Relaxed structures: CuTa2O6

In CuTa2O6, one Ta atom in 8 was replaced by Ti or Hf. All runs used one cell of 36 atoms, in which the atoms and the lattice relaxed.

CuTa2O6 (P-1), spin-polarized, not the ground state, relaxed in r2SCAN:
{"group": "P-1", "cell": {"a": 3.851, "b": 5.157, "c": 6.447, "alpha": 67.73, "beta": 79.54, "gamma": 70.99}, "sites": [["Cu", "1a", 0, 0, 0], ["O", "2i", 0.0127, 0.683, 0.295], ["O", "2i", 0.2402, 0.2026, 0.1034], ["O", "2i", 0.3142, 0.8219, 0.5726], ["Ta", "2i", 0.167, 0.2758, 0.3629]]}

CuTa2O6 (P-1), spin-polarized, not the ground state, relaxed in r2SCAN+rVV10:
{"group": "P-1", "cell": {"a": 3.833, "b": 5.138, "c": 6.411, "alpha": 67.42, "beta": 78.79, "gamma": 71.02}, "sites": [["Cu", "1a", 0, 0, 0], ["O", "2i", 0.0149, 0.6852, 0.2947], ["O", "2i", 0.2493, 0.2059, 0.0979], ["O", "2i", 0.3124, 0.8218, 0.5727], ["Ta", "2i", 0.1702, 0.2772, 0.3603]]}

CuTa2O6 (P-1), spin-polarized, not the ground state, relaxed in HISS:
{"group": "P-1", "cell": {"a": 3.844, "b": 5.153, "c": 6.431, "alpha": 68.06, "beta": 79.97, "gamma": 70.88}, "sites": [["Cu", "1a", 0, 0, 0], ["O", "2i", 0.0113, 0.6802, 0.2974], ["O", "2i", 0.2339, 0.201, 0.1085], ["O", "2i", 0.3151, 0.8239, 0.5716], ["Ta", "2i", 0.1642, 0.2745, 0.366]]}

Ti substituting for Ta in CuTa2O6 (P-1), 1 in 8, spin-polarized, not the ground state, relaxed in PBEsol:
36
Lattice="-6.0488 4.8583 0.1849 -4.3057 -2.6364 5.9613 5.1006 2.1955 5.7288" pbc="T T T"
O -6.142 3.997 1.908
Ta -2.29 2.157 2.224
O -0.393 1.804 2.486
O -4.26 1.824 2.626
O -2.234 0.406 3.435
O -4.419 5.247 3.536
Ta -0.296 0.113 3.71
Ta -4.174 0.082 3.841
Ta -2.518 4.954 3.801
O -2.495 3.079 4.202
O 1.327 3.051 4.151
O -6.409 3.099 4.286
O -0.133 1.023 5.278
O -7.849 1.015 5.414
O -3.956 1.011 5.383
O -2.248 5.864 5.351
Cu 1.209 2.217 5.856
Cu -6.546 2.234 6.016
Cu -2.597 2.177 5.962
Cu -10.299 2.23 6.162
O 2.557 3.398 6.421
O -1.258 3.383 6.517
O -2.922 -1.438 6.579
O -5.177 3.421 6.576
O 1.108 1.344 7.572
O -2.725 1.308 7.696
O -6.634 1.366 7.751
Ti -2.746 -0.529 8.046
Ta -4.971 4.333 8.133
Ta -1.082 4.341 8.055
O -0.831 -0.837 8.382
O -3.034 4.014 8.397
O -4.864 2.596 9.336
O -0.989 2.603 9.276
Ta -2.953 2.216 9.614
O 0.948 0.425 9.979

Ti substituting for Ta in CuTa2O6 (P-1), 1 in 8, spin-polarized, not the ground state, relaxed in HSE06:
36
Lattice="-6.0362 4.865 0.196 -4.3111 -2.6473 6.0577 5.0768 2.1933 5.7953" pbc="T T T"
O -6.162 3.991 1.967
Ta -2.305 2.174 2.293
O -0.405 1.791 2.488
O -4.269 1.819 2.704
O -2.228 0.421 3.527
O -4.408 5.264 3.527
Ta -0.281 0.1 3.73
Ta -2.503 4.962 3.839
Ta -4.173 0.109 3.926
O -2.487 3.088 4.224
O 1.293 3.061 4.338
O -6.375 3.139 4.357
O -0.045 1.04 5.301
O -2.282 5.851 5.384
O -7.874 1.002 5.48
O -4.029 0.984 5.479
Cu 1.194 2.214 5.952
Cu -6.537 2.234 6.112
Cu -2.647 2.176 6.09
Cu -10.275 2.217 6.239
O -2.871 -1.423 6.641
O -1.275 3.4 6.645
O 2.458 3.361 6.566
O -5.121 3.433 6.704
O 1.096 1.345 7.592
O -6.641 1.321 7.868
O -2.763 1.255 7.874
Ti -2.758 -0.58 8.108
Ta -4.972 4.343 8.241
Ta -1.121 4.338 8.175
O -0.831 -0.857 8.486
O -3.047 4.009 8.561
O -1.022 2.596 9.404
O -4.873 2.591 9.454
Ta -2.973 2.19 9.781
O 0.931 0.454 10.053

Ti substituting for Ta in CuTa2O6 (P-1), 1 in 8, spin-polarized, not the ground state, relaxed in HISS:
36
Lattice="-6.0087 4.8448 0.1801 -4.2842 -2.6451 6.0079 5.068 2.1845 5.7609" pbc="T T T"
O -6.124 3.974 1.943
Ta -2.291 2.162 2.266
O -0.397 1.779 2.464
O -4.245 1.808 2.682
O -2.213 0.418 3.493
O -4.38 5.242 3.49
Ta -0.273 0.096 3.703
Ta -2.484 4.939 3.808
Ta -4.15 0.1 3.893
O -2.468 3.069 4.187
O 1.295 3.044 4.306
O -6.349 3.121 4.311
O -0.035 1.042 5.264
O -2.261 5.825 5.345
O -7.853 0.992 5.433
O -4.004 0.972 5.437
Cu 1.197 2.203 5.908
Cu -2.62 2.163 6.039
Cu -6.512 2.223 6.057
Cu -10.206 2.192 6.172
O 2.452 3.342 6.514
O -2.83 -1.425 6.586
O -5.087 3.415 6.636
O -1.24 3.381 6.586
O 1.105 1.34 7.536
O -2.732 1.247 7.812
O -6.601 1.309 7.802
Ti -2.729 -0.583 8.043
Ta -1.097 4.318 8.11
Ta -4.935 4.321 8.165
O -0.812 -0.86 8.429
O -3.017 3.982 8.486
O -1.001 2.584 9.336
O -4.837 2.573 9.37
Ta -2.945 2.173 9.705
O 0.949 0.442 9.978

Hf substituting for Ta in CuTa2O6 (P-1), 1 in 8, spin-polarized, not the ground state, relaxed in r2SCAN:
36
Lattice="-6.0687 4.9114 0.1661 -4.2862 -2.6461 5.9624 5.1395 2.2228 5.7836" pbc="T T T"
O -6.12 4.043 1.826
Ta -2.328 2.167 2.211
O -0.432 1.788 2.509
O -4.256 1.847 2.67
O -2.252 0.397 3.441
O -4.42 5.304 3.591
Ta -0.308 0.123 3.77
Ta -2.496 4.981 3.81
Ta -4.18 0.074 3.885
O 1.329 3.114 4.15
O -2.478 3.138 4.225
O -6.389 3.174 4.265
O -0.209 1.014 5.333
O -7.842 1.029 5.417
O -3.967 0.994 5.421
O -2.22 5.928 5.359
Cu 1.183 2.257 5.906
Cu -6.511 2.273 6.02
Cu -2.575 2.267 5.977
O -2.922 -1.566 6.461
O -1.149 3.487 6.535
O 2.587 3.452 6.468
O -5.066 3.49 6.563
O 1.119 1.336 7.65
O -2.696 1.478 7.722
O -6.6 1.378 7.784
Hf -2.726 -0.473 8.049
Ta -4.907 4.38 8.122
Ta -1.028 4.414 8.078
O -0.743 -0.879 8.376
O -2.972 4.111 8.452
O -0.94 2.669 9.324
O -4.822 2.664 9.364
Ta -2.907 2.291 9.667
O 0.929 0.43 10.079
Cu -5.173 4.455 11.891

Hf substituting for Ta in CuTa2O6 (P-1), 1 in 8, spin-polarized, not the ground state, relaxed in PBEsol:
36
Lattice="-6.0834 4.9038 0.1981 -4.3325 -2.6478 5.9645 5.1239 2.224 5.7344" pbc="T T T"
O -6.157 4.029 1.901
Ta -2.345 2.166 2.228
O -0.445 1.786 2.478
O -4.289 1.839 2.668
O -2.262 0.395 3.433
O -4.444 5.289 3.581
Ta -0.319 0.108 3.722
Ta -2.522 4.984 3.809
Ta -4.199 0.076 3.866
O 1.313 3.111 4.129
O -2.508 3.115 4.215
O -6.433 3.148 4.304
O -0.17 1.031 5.276
O -7.857 1.029 5.438
O -3.942 1.001 5.41
O -2.259 5.909 5.358
Cu 1.174 2.249 5.862
Cu -6.58 2.278 6.049
Cu -2.616 2.263 5.965
O 2.519 3.447 6.436
O -2.932 -1.56 6.45
O -1.266 3.476 6.533
O -5.186 3.473 6.605
O 1.083 1.356 7.6
O -2.746 1.486 7.706
O -6.659 1.376 7.786
Hf -2.777 -0.487 8.026
Ta -1.085 4.402 8.085
Ta -4.973 4.389 8.157
O -0.798 -0.869 8.378
O -3.04 4.105 8.449
O -0.986 2.663 9.309
O -4.884 2.655 9.374
Ta -2.967 2.288 9.637
O 0.893 0.436 9.993
Cu -5.239 4.443 11.877

Hf substituting for Ta in CuTa2O6 (P-1), 1 in 8, spin-polarized, not the ground state, relaxed in r2SCAN+rVV10:
36
Lattice="-6.042 4.8958 0.1249 -4.2309 -2.6402 5.8885 5.1532 2.2126 5.7672" pbc="T T T"
O -6.07 4.038 1.779
Ta -2.294 2.159 2.161
O -0.408 1.782 2.484
O -4.215 1.84 2.624
O -2.228 0.393 3.396
O -4.387 5.288 3.538
Ta -4.147 0.073 3.842
Ta -0.294 0.118 3.751
Ta -2.471 4.963 3.774
O 1.335 3.091 4.122
O -2.448 3.119 4.174
O -6.349 3.155 4.195
O -0.214 1.004 5.319
O -2.194 5.907 5.327
O -7.805 1.018 5.355
O -3.942 0.983 5.386
Cu 1.207 2.248 5.865
Cu -6.451 2.264 5.932
Cu -2.52 2.258 5.908
O -2.848 -1.563 6.36
O 2.643 3.435 6.399
O -4.976 3.48 6.446
O -1.067 3.478 6.443
O 1.169 1.338 7.589
O -2.619 1.476 7.641
O -6.515 1.378 7.677
Hf -2.655 -0.473 7.951
Ta -4.826 4.366 8.009
Ta -0.964 4.396 7.993
O -0.684 -0.881 8.302
O -2.901 4.094 8.362
O -0.885 2.659 9.247
O -4.749 2.651 9.253
Ta -2.846 2.276 9.582
O 0.978 0.415 9.994
Cu -5.075 4.435 11.759

Hf substituting for Ta in CuTa2O6 (P-1), 1 in 8, spin-polarized, not the ground state, relaxed in HSE06:
36
Lattice="-6.0776 4.9176 0.2052 -4.3316 -2.6526 6.0337 5.1114 2.2273 5.7929" pbc="T T T"
O -6.157 4.044 1.855
Ta -2.358 2.169 2.268
O -0.457 1.789 2.548
O -4.286 1.845 2.719
O -2.274 0.401 3.486
O -4.44 5.311 3.634
Ta -0.32 0.127 3.788
Ta -2.512 4.987 3.833
Ta -4.205 0.066 3.924
O 1.327 3.129 4.161
O -6.404 3.189 4.317
O -2.507 3.155 4.269
O -0.206 1.005 5.345
O -4.001 0.991 5.447
O -2.231 5.945 5.371
O -7.845 1.021 5.472
Cu 1.157 2.261 5.943
Cu -2.636 2.274 6.042
Cu -6.533 2.262 6.1
O 2.53 3.468 6.539
O -3.026 -1.574 6.561
O -1.223 3.498 6.621
O -5.12 3.496 6.673
O 1.071 1.322 7.719
O -2.77 1.47 7.799
O -6.661 1.368 7.901
Hf -2.796 -0.473 8.147
Ta -4.972 4.376 8.228
Ta -1.088 4.426 8.151
O -0.803 -0.89 8.434
O -3.031 4.113 8.542
O -0.992 2.669 9.376
O -4.88 2.671 9.462
Ta -2.957 2.295 9.739
O 0.868 0.434 10.167
Cu -5.27 4.462 12.01

Hf substituting for Ta in CuTa2O6 (P-1), 1 in 8, spin-polarized, not the ground state, relaxed in HISS:
36
Lattice="-6.0494 4.8971 0.193 -4.3067 -2.6487 5.9827 5.1025 2.2233 5.7584" pbc="T T T"
O -6.125 4.031 1.828
Ta -2.343 2.161 2.243
O -0.45 1.781 2.529
O -4.262 1.834 2.696
O -2.26 0.398 3.454
O -4.413 5.292 3.599
Ta -0.313 0.123 3.76
Ta -2.492 4.968 3.802
Ta -4.183 0.058 3.892
O 1.327 3.118 4.128
O -2.49 3.14 4.231
O -6.37 3.17 4.271
O -0.207 1 5.309
O -2.207 5.927 5.331
O -7.814 1.011 5.429
O -3.979 0.979 5.408
Cu 1.155 2.259 5.901
Cu -6.495 2.248 6.045
Cu -2.609 2.264 5.991
O -3.008 -1.585 6.502
O 2.537 3.458 6.488
O -5.079 3.483 6.61
O -1.189 3.486 6.564
O 1.079 1.322 7.668
O -2.739 1.469 7.738
O -6.617 1.36 7.835
Hf -2.773 -0.47 8.077
Ta -1.065 4.412 8.086
Ta -4.935 4.36 8.157
O -0.787 -0.89 8.371
O -3 4.095 8.474
O -0.972 2.662 9.308
O -4.843 2.66 9.381
Ta -2.927 2.285 9.668
O 0.883 0.424 10.095
Cu -5.224 4.439 11.912
